Crystal record: AgFeOSe (R3m)

The starting structure is that of MnO (Fm-3m), with half of the O replaced by Se and Mn replaced by equal parts of Ag and Fe in one ordered arrangement.

PBE: plane-wave DFT (VASP), gave the structure
PET-OMat-S: machine-learned potential, relaxed for itself
SCAN: meta-GGA DFT (VASP), at the PBE geometry

Computing times, on virtual CPUs of a shared server
Method | k-points | One run
PBE (VASP) | 15×15×15 | 2.9 min on 8 CPUs
SCAN (VASP) | 15×15×15 | 7.5 min on 16 CPUs
PET-OMat-S | n/a | under 1 s on 1 CPU
One run is the wall time to compute the 4-atom cell from scratch, at fixed geometry with those k-points, plus any analysis of its bands, orbitals and charges, which differs between methods.

A machine-learned potential finds that this structure, once disturbed, distorts and gains at least 67 meV per atom. The density of states is a broadened average over interpolated bands, and can be 20% or more from the value at the Fermi level itself. The Fermi velocity is from interpolated bands, which at times puts it 10 to 20% too low. Bulk AgFeOSe was computed with parallel spins. At its relaxed geometry under PBE, one antiparallel start ends about 20 meV per magnetic atom higher, and no other order was tried.

data_AgFeOSe
_symmetry_space_group_name_H-M 'R3m'
_symmetry_Int_Tables_number 160
_cell_length_a 3.217
_cell_length_b 3.217
_cell_length_c 20.292
_cell_angle_alpha 90
_cell_angle_beta 90
_cell_angle_gamma 120
loop_
_atom_site_label
_atom_site_fract_x
_atom_site_fract_y
_atom_site_fract_z
O1 0 0 0.2265
Fe1 0 0 0.5185
Se1 0 0 0.7646
Ag1 0 0 0.9904

Property | PBE | PET-OMat-S | SCAN
Formation energy (eV/atom) | −0.296 | n/a | n/a
Spin moment per atom (μB) | 0.91 | n/a | 1.08
Volume per atom (Å³) | 15.16 | 15.99 | n/a
Density of states at E_F (states/eV per atom) | 0.92 | n/a | 0.67
Mean Fermi velocity (10⁵ m/s) | 2.1 | n/a | 2.3

It has no band gap in PBE, and the states at the Fermi level are mainly Fe d.

At 0 K, PET-OMat-S finds it unstable against strain.